Pt2RuNiSi4 (Pm)

Pt2RuNiSi4 was modelled from Pt2PdNiSi4 (Pm; itself made from PtSi by substitution) by replacing Pd by Ru.

PBE: plane-wave DFT (VASP), gave the structure
PET-OMat-S: machine-learned potential, relaxed for itself

Computing times, on virtual CPUs of a shared server
Method | k-points | One run
PBE (VASP) | 7×12×7 | 4.1 min on 6 CPUs
PET-OMat-S | n/a | under 1 s on 1 CPU
One run is the wall time to compute the 8-atom cell from scratch, at fixed geometry with those k-points, plus any analysis of its bands, orbitals and charges, which differs between methods.

The density of states is a broadened average over interpolated bands, and can be 20% or more from the value at the Fermi level itself. The spins were started parallel, and another order may lie lower.

Property | PBE | PET-OMat-S
Formation energy (eV/atom) | −0.622 | −0.607
Spin moment per atom (μB) | 0.03 | n/a
Volume per atom (Å³) | 14.22 | 14.20
Bulk modulus (GPa) | n/a | 179
Density of states at E_F (states/eV per atom) | 0.35 | n/a

It has no band gap in PBE, and the states at the Fermi level are mainly Ru d and Ni d.

At 0 K, PET-OMat-S finds no imaginary vibration in a supercell of 16 atoms.

data_Pt2RuNiSi4
_symmetry_space_group_name_H-M 'Pm'
_symmetry_Int_Tables_number 6
_cell_length_a 5.512
_cell_length_b 3.358
_cell_length_c 6.148
_cell_angle_alpha 90
_cell_angle_beta 90.01
_cell_angle_gamma 90
loop_
_atom_site_label
_atom_site_fract_x
_atom_site_fract_y
_atom_site_fract_z
Si1 0.6785 0 0.0699
Si2 0.3223 0.5 0.934
Si3 0.1826 0 0.4314
Si4 0.8243 0.5 0.5742
Ni1 0.9999 0 0.7946
Ru1 0.4969 0.5 0.3072
Pt1 0.5012 0 0.7029
Pt2 0.9943 0.5 0.1857